Relaxed structures: LaTa4O12

One point defect at a time was put into LaTa4O12: O vacancy; La interstitial; H interstitial. The perfect cell has 34 atoms. Its lattice was held, and the atoms relaxed.

LaTa4O12 (Im-3m), relaxed in r2SCAN:
{"group": "Im-3m", "cell": {"a": 7.88}, "sites": [["La", "2a", 0, 0, 0], ["O", "24h", 0, 0.2405, 0.2405], ["Ta", "8c", 0.25, 0.25, 0.25]]}

LaTa4O12 (Im-3m), relaxed in PBEsol:
{"group": "Im-3m", "cell": {"a": 7.87}, "sites": [["La", "2a", 0, 0, 0], ["O", "24h", 0, 0.2402, 0.2402], ["Ta", "8c", 0.25, 0.25, 0.25]]}

LaTa4O12 (Im-3m), relaxed in r2SCAN+D3(BJ)-ATM:
{"group": "Im-3m", "cell": {"a": 7.871}, "sites": [["La", "2a", 0, 0, 0], ["O", "24h", 0, 0.2406, 0.2406], ["Ta", "8c", 0.25, 0.25, 0.25]]}

A neutral O vacancy in LaTa4O12 (Im-3m), 34-atom cell, relaxed in r2SCAN:
{"group": "Amm2", "cell": {"a": 7.88, "b": 11.144, "c": 11.144}, "sites": [["La", "2a", 0, 0, 0.0086], ["La", "2b", 0.5, 0, 0.4814], ["O", "2a", 0, 0, 0.2341], ["O", "2b", 0.5, 0, 0.2575], ["O", "2b", 0.5, 0, 0.8006], ["O", "4d", 0, 0.2434, 0.5127], ["O", "4e", 0.5, 0.2469, 0.4885], ["O", "8f", 0.198, 0.1201, 0.8693], ["O", "8f", 0.2446, 0.1196, 0.1136], ["O", "8f", 0.2575, 0.1203, 0.3764], ["O", "8f", 0.2766, 0.1171, 0.6234], ["Ta", "4c", 0.2498, 0, 0.2467], ["Ta", "4c", 0.2729, 0, 0.7601], ["Ta", "8f", 0.2478, 0.2449, 0.5028]]}

A neutral O vacancy in LaTa4O12 (Im-3m), 34-atom cell, relaxed in PBEsol:
{"group": "Amm2", "cell": {"a": 7.87, "b": 11.129, "c": 11.129}, "sites": [["La", "2a", 0, 0, 0.0087], ["La", "2b", 0.5, 0, 0.4804], ["O", "2a", 0, 0, 0.2338], ["O", "2b", 0.5, 0, 0.2572], ["O", "2b", 0.5, 0, 0.8026], ["O", "4d", 0, 0.2423, 0.5128], ["O", "4e", 0.5, 0.2465, 0.4891], ["O", "8f", 0.1973, 0.1203, 0.87], ["O", "8f", 0.2439, 0.1194, 0.1133], ["O", "8f", 0.2584, 0.1201, 0.3763], ["O", "8f", 0.2771, 0.117, 0.6237], ["Ta", "4c", 0.2499, 0, 0.246], ["Ta", "4c", 0.2732, 0, 0.7598], ["Ta", "8f", 0.2478, 0.2449, 0.5021]]}

A neutral O vacancy in LaTa4O12 (Im-3m), 34-atom cell, relaxed in r2SCAN+D3(BJ)-ATM:
{"group": "Amm2", "cell": {"a": 7.871, "b": 11.131, "c": 11.131}, "sites": [["La", "2a", 0, 0, 0.0086], ["La", "2b", 0.5, 0, 0.4816], ["O", "2a", 0, 0, 0.234], ["O", "2b", 0.5, 0, 0.2576], ["O", "2b", 0.5, 0, 0.8014], ["O", "4d", 0, 0.2432, 0.5132], ["O", "4e", 0.5, 0.247, 0.4882], ["O", "8f", 0.1975, 0.1203, 0.8693], ["O", "8f", 0.2449, 0.1195, 0.1135], ["O", "8f", 0.2573, 0.1204, 0.3762], ["O", "8f", 0.277, 0.117, 0.6235], ["Ta", "4c", 0.2498, 0, 0.2467], ["Ta", "4c", 0.2729, 0, 0.7602], ["Ta", "8f", 0.2479, 0.245, 0.5027]]}

A neutral La interstitial in LaTa4O12 (Im-3m), 34-atom cell, relaxed in r2SCAN:
{"group": "P4/mmm", "cell": {"a": 7.88, "c": 7.88}, "sites": [["La", "1a", 0, 0, 0], ["La", "1b", 0, 0, 0.5], ["La", "1d", 0.5, 0.5, 0.5], ["O", "4j", 0.248, 0.248, 0], ["O", "4k", 0.2348, 0.2348, 0.5], ["O", "8s", 0, 0.2332, 0.2428], ["O", "8t", 0.2577, 0.5, 0.2737], ["Ta", "8r", 0.253, 0.253, 0.2473]]}

A neutral La interstitial in LaTa4O12 (Im-3m), 34-atom cell, relaxed in PBEsol:
{"group": "P4/mmm", "cell": {"a": 7.87, "c": 7.87}, "sites": [["La", "1a", 0, 0, 0], ["La", "1b", 0, 0, 0.5], ["La", "1d", 0.5, 0.5, 0.5], ["O", "4j", 0.2494, 0.2494, 0], ["O", "4k", 0.2315, 0.2315, 0.5], ["O", "8s", 0, 0.233, 0.2408], ["O", "8t", 0.2578, 0.5, 0.2771], ["Ta", "8r", 0.2527, 0.2527, 0.2478]]}

A neutral La interstitial in LaTa4O12 (Im-3m), 34-atom cell, relaxed in r2SCAN+D3(BJ)-ATM:
{"group": "P4/mmm", "cell": {"a": 7.871, "c": 7.871}, "sites": [["La", "1a", 0, 0, 0], ["La", "1b", 0, 0, 0.5], ["La", "1d", 0.5, 0.5, 0.5], ["O", "4j", 0.2479, 0.2479, 0], ["O", "4k", 0.2348, 0.2348, 0.5], ["O", "8s", 0, 0.2332, 0.2428], ["O", "8t", 0.2576, 0.5, 0.2738], ["Ta", "8r", 0.253, 0.253, 0.2474]]}

A neutral H interstitial in LaTa4O12 (Im-3m), 34-atom cell, relaxed in r2SCAN:
{"group": "P4/mmm", "cell": {"a": 7.88, "c": 7.88}, "sites": [["H", "1b", 0, 0, 0.5], ["La", "1a", 0, 0, 0], ["La", "1d", 0.5, 0.5, 0.5], ["O", "4j", 0.2308, 0.2308, 0], ["O", "4k", 0.2682, 0.2682, 0.5], ["O", "8s", 0, 0.2376, 0.2558], ["O", "8t", 0.2581, 0.5, 0.2504], ["Ta", "8r", 0.251, 0.251, 0.2502]]}

A neutral H interstitial in LaTa4O12 (Im-3m), 34-atom cell, relaxed in PBEsol:
{"group": "P4/mmm", "cell": {"a": 7.87, "c": 7.87}, "sites": [["H", "1b", 0, 0, 0.5], ["La", "1a", 0, 0, 0], ["La", "1d", 0.5, 0.5, 0.5], ["O", "4j", 0.2299, 0.2299, 0], ["O", "4k", 0.2692, 0.2692, 0.5], ["O", "8s", 0, 0.2374, 0.2562], ["O", "8t", 0.2582, 0.5, 0.2501], ["Ta", "8r", 0.2508, 0.2508, 0.2503]]}

A neutral H interstitial in LaTa4O12 (Im-3m), 34-atom cell, relaxed in r2SCAN+D3(BJ)-ATM:
{"group": "P4/mmm", "cell": {"a": 7.871, "c": 7.871}, "sites": [["H", "1b", 0, 0, 0.5], ["La", "1a", 0, 0, 0], ["La", "1d", 0.5, 0.5, 0.5], ["O", "4j", 0.2304, 0.2304, 0], ["O", "4k", 0.2688, 0.2688, 0.5], ["O", "8s", 0, 0.2376, 0.2566], ["O", "8t", 0.2579, 0.5, 0.2498], ["Ta", "8r", 0.251, 0.251, 0.2502]]}
